Monoclinic NbSn2Te6 from first principles

This crystal was built from TaPt2Se6 (C2/m; itself made from PtSe2 by substitution) by replacing Se by Te, then replacing Ta by Nb, then replacing Pt by Sn.

We optimised the atoms and lattice with plane-wave PBEsol in VASP, keeping the symmetry. For comparison we relaxed it with the machine-learned potential PET-OMat-S.

Computing times, on virtual CPUs of a shared Intel Xeon server
Method | k-points | One run
PBEsol (VASP) | 8×6×8 | 3.4 min on 4 CPUs
SCAN (VASP) | 8×6×8 | 8.8 min on 4 CPUs
PET-OMat-S | n/a | under 1 s on 1 CPU
One run is the wall time to compute the 9-atom cell from scratch, at fixed geometry with those k-points, plus any analysis of its bands, orbitals and charges, which differs between methods.

The density of states is a broadened average over interpolated bands, and can be 20% or more from the value at the Fermi level itself. A review of the runs doubts the density of states, as the average over energy may be far from the value at the Fermi level itself, and can even change the other way.

The crystal is monoclinic (C2/m). Its primitive cell in extended XYZ format, in Å:
9
Lattice="0 3.8037 0 -0.18 0 6.1729 11.2268 -1.9018 -0.3319" pbc="T T T"
Te 2.232 0 1.6
Te 0.966 1.902 4.472
Te 6.196 1.902 1.673
Te 4.85 0 4.168
Te 10.081 0 1.369
Te 8.815 1.902 4.241
Nb 0 0 0
Sn 3.799 1.902 -0.087
Sn 7.248 0 5.928

Formation energy (eV/atom): PBEsol gives −0.198, PET-OMat-S gives −0.201
Volume per atom (Å³): PBEsol gives 29.26, PET-OMat-S gives 31.37
Bulk modulus (GPa): PET-OMat-S gives 30
Density of states at E_F (states/eV per atom): PBEsol gives 0.46

It has no band gap in PBEsol, and the states at the Fermi level are mainly Te p and Nb d.

At 0 K, PET-OMat-S finds a vibration that is very soft or unstable.